Relaxed structures: Al5B20CN24

A second C atom was put on N sites at different distances from the first, in C-doped AlB4N5. All runs used one cell of 50 atoms, in which the atoms and the lattice relaxed.

Al5B20CN24 (P1), spin-polarized, relaxed in PBEsol:
50
Lattice="5.3177 0.0063 -3.773 2.6593 -0.012 7.5465 -3.9888 -6.6983 -1.8759" pbc="T T T"
Al 5.316 0.007 -3.768
B 2.657 -5.27 -3.749
B 2.66 -2.73 -3.747
N 1.327 -5.163 -2.882
N 3.998 -2.685 -2.849
N 3.99 -0.005 -2.563
Al -1.342 -6.694 -1.88
B 1.32 -3.961 -1.909
B 3.993 -3.961 -1.909
B 1.337 -1.434 -1.869
B 3.991 -1.434 -1.866
N -0.005 -4.016 -0.981
N 2.658 -4.019 -0.981
N 0.027 -1.53 -1.002
N 2.663 -1.537 -1
N 5.313 -1.536 -0.996
N -0.019 -6.675 -0.685
N 2.678 -6.674 -0.686
B -0.007 -5.265 0.008
B 2.664 -5.267 0.007
B 0 -2.736 -0.029
B 2.653 -2.738 -0.032
Al 5.318 -0.001 0.014
N -1.329 -5.163 0.888
N 1.33 -5.166 0.881
N 3.99 -5.167 0.887
N 1.326 -2.684 0.902
N 3.984 -2.691 0.896
N 1.324 -0.002 1.21
Al -1.319 -6.703 1.887
Al 1.334 -6.692 1.903
B 1.33 -3.966 1.858
B 3.991 -3.962 1.856
B 1.318 -1.436 1.902
B 3.956 -1.398 1.902
C 5.318 -1.613 2.719
N 0.003 -4.031 2.792
N 2.661 -4.028 2.789
N 5.318 -4.033 2.782
N 2.631 -1.542 2.765
B 0 -2.744 3.746
B 2.663 -2.743 3.739
B 0.003 -5.276 3.788
B 2.66 -5.276 3.791
N 1.329 -5.171 4.656
N 1.333 -2.695 4.67
N 3.981 -2.7 4.694
N 3.992 -0.018 4.978
B 1.329 -3.967 5.631
B 1.364 -1.4 5.678
